Relaxed structures: V8Co

Films of V8Co with (110) faces were cut to different thicknesses. Each has the bulk's composition, and bare surfaces. The in-plane lattice was held at the bulk's, and all atoms relaxed.

V8Co (I4/mmm), relaxed in r2SCAN+rVV10:
{"group": "I4/mmm", "cell": {"a": 8.767, "c": 2.969}, "sites": [["Co", "2a", 0, 0, 0], ["V", "8h", 0.1648, 0.1648, 0.5], ["V", "8i", 0, 0.3305, 0]]}

The (110) surface of V8Co (I4/mmm), 6.2 Å film, relaxed in r2SCAN:
9
Lattice="2.9787 0 0 -1.4894 6.2123 0 0 0 17.075" pbc="T T F"
V 0 0 6.529
V 1.489 2.058 6.553
V 0 4.155 6.553
Co 1.489 0 8.537
V 0 2.028 8.537
V 1.489 4.184 8.537
V 0 0 10.546
V 1.489 2.058 10.522
V 0 4.155 10.522

The (110) surface of V8Co (I4/mmm), 6.2 Å film, relaxed in PBEsol:
9
Lattice="2.9584 0 0 -1.4792 6.1674 0 0 0 17.075" pbc="T T F"
V 0 0 6.542
V 1.479 2.044 6.562
V 0 4.123 6.562
Co 1.479 0 8.537
V 0 2.013 8.537
V 1.479 4.154 8.537
V 0 0 10.533
V 1.479 2.044 10.513
V 0 4.123 10.513

The (110) surface of V8Co (I4/mmm), 6.2 Å film, relaxed in r2SCAN+rVV10:
9
Lattice="2.9695 0 0 -1.4847 6.1986 0 0 0 17.075" pbc="T T F"
V 0 0 6.531
V 1.485 2.053 6.55
V 0 4.146 6.55
Co 1.485 0 8.537
V 0 2.024 8.537
V 1.485 4.174 8.537
V 0 0 10.544
V 1.485 2.053 10.525
V 0 4.146 10.525

The (110) surface of V8Co (I4/mmm), 12.3 Å film, relaxed in r2SCAN:
18
Lattice="2.9787 0 0 -1.4894 6.2123 0 0 0 23.2424" pbc="T T F"
V 1.489 2.07 6.534
V 0 4.142 6.534
V 0 0 6.55
Co 1.489 0 8.486
V 0 2.041 8.517
V 1.489 4.171 8.517
V 0 0 10.586
V 1.489 2.041 10.574
V 0 4.172 10.574
V 1.489 0 12.656
V 0 2.041 12.668
V 1.489 4.172 12.668
V 1.489 2.041 14.726
V 0 4.171 14.726
Co 0 0 14.757
V 1.489 0 16.692
V 0 2.07 16.709
V 1.489 4.142 16.709

The (110) surface of V8Co (I4/mmm), 12.3 Å film, relaxed in PBEsol:
18
Lattice="2.9584 0 0 -1.4792 6.1674 0 0 0 23.2424" pbc="T T F"
V 0 0 6.567
V 1.479 2.053 6.563
V 0 4.115 6.563
Co 1.479 0 8.51
V 0 2.027 8.536
V 1.479 4.141 8.536
V 0 0 10.593
V 1.479 2.026 10.577
V 0 4.141 10.577
V 1.479 0 12.65
V 0 2.026 12.665
V 1.479 4.141 12.665
Co 0 0 14.732
V 1.479 2.027 14.706
V 0 4.141 14.706
V 1.479 0 16.676
V 0 2.053 16.68
V 1.479 4.115 16.68

The (110) surface of V8Co (I4/mmm), 12.3 Å film, relaxed in r2SCAN+rVV10:
18
Lattice="2.9695 0 0 -1.4847 6.1986 0 0 0 23.2424" pbc="T T F"
V 1.485 2.065 6.538
V 0 4.134 6.538
V 0 0 6.554
Co 1.485 0 8.495
V 0 2.036 8.523
V 1.485 4.162 8.523
V 0 0 10.586
V 1.485 2.037 10.576
V 0 4.161 10.576
V 1.485 0 12.656
V 0 2.037 12.666
V 1.485 4.161 12.666
Co 0 0 14.748
V 1.485 2.036 14.719
V 0 4.162 14.719
V 1.485 0 16.688
V 0 2.065 16.704
V 1.485 4.134 16.704

The (110) surface of V8Co (I4/mmm), 18.5 Å film, relaxed in r2SCAN:
27
Lattice="2.9787 0 0 -1.4894 6.2123 0 0 0 29.4099" pbc="T T F"
V 0 0 6.529
V 1.489 2.072 6.512
V 0 4.14 6.512
Co 1.489 0 8.463
V 0 2.04 8.493
V 1.489 4.172 8.493
V 1.489 2.039 10.549
V 0 4.174 10.549
V 0 0 10.565
V 0 2.056 12.647
V 1.489 4.156 12.647
V 1.489 0 12.661
Co 0 0 14.705
V 1.489 2.049 14.705
V 0 4.163 14.705
V 1.489 0 16.749
V 0 2.056 16.762
V 1.489 4.156 16.762
V 0 0 18.845
V 1.489 2.039 18.861
V 0 4.174 18.861
Co 1.489 0 20.946
V 0 2.04 20.916
V 1.489 4.172 20.916
V 0 0 22.881
V 1.489 2.072 22.898
V 0 4.14 22.898

The (110) surface of V8Co (I4/mmm), 18.5 Å film, relaxed in PBEsol:
27
Lattice="2.9584 0 0 -1.4792 6.1674 0 0 0 29.4099" pbc="T T F"
V 0 0 6.571
V 1.479 2.05 6.563
V 0 4.117 6.563
Co 1.479 0 8.509
V 0 2.027 8.537
V 1.479 4.14 8.537
V 0 0 10.593
V 1.479 2.024 10.574
V 0 4.143 10.574
V 1.479 0 12.672
V 0 2.038 12.665
V 1.479 4.129 12.665
Co 0 0 14.705
V 1.479 2.036 14.705
V 0 4.131 14.705
V 1.479 0 16.738
V 0 2.038 16.745
V 1.479 4.129 16.745
V 0 0 18.817
V 1.479 2.024 18.836
V 0 4.143 18.836
Co 1.479 0 20.901
V 0 2.027 20.873
V 1.479 4.14 20.873
V 0 0 22.839
V 1.479 2.05 22.846
V 0 4.117 22.846

The (110) surface of V8Co (I4/mmm), 18.5 Å film, relaxed in r2SCAN+rVV10:
27
Lattice="2.9695 0 0 -1.4847 6.1986 0 0 0 29.4099" pbc="T T F"
V 0 0 6.539
V 1.485 2.066 6.523
V 0 4.133 6.523
Co 1.485 0 8.479
V 0 2.035 8.506
V 1.485 4.163 8.506
V 0 0 10.572
V 1.485 2.036 10.557
V 0 4.163 10.557
V 1.485 0 12.666
V 0 2.051 12.652
V 1.485 4.147 12.652
Co 0 0 14.705
V 1.485 2.044 14.705
V 0 4.154 14.705
V 1.485 0 16.744
V 0 2.051 16.758
V 1.485 4.147 16.758
V 0 0 18.838
V 1.485 2.036 18.853
V 0 4.163 18.853
Co 1.485 0 20.931
V 0 2.035 20.904
V 1.485 4.163 20.904
V 0 0 22.871
V 1.485 2.066 22.887
V 0 4.133 22.887
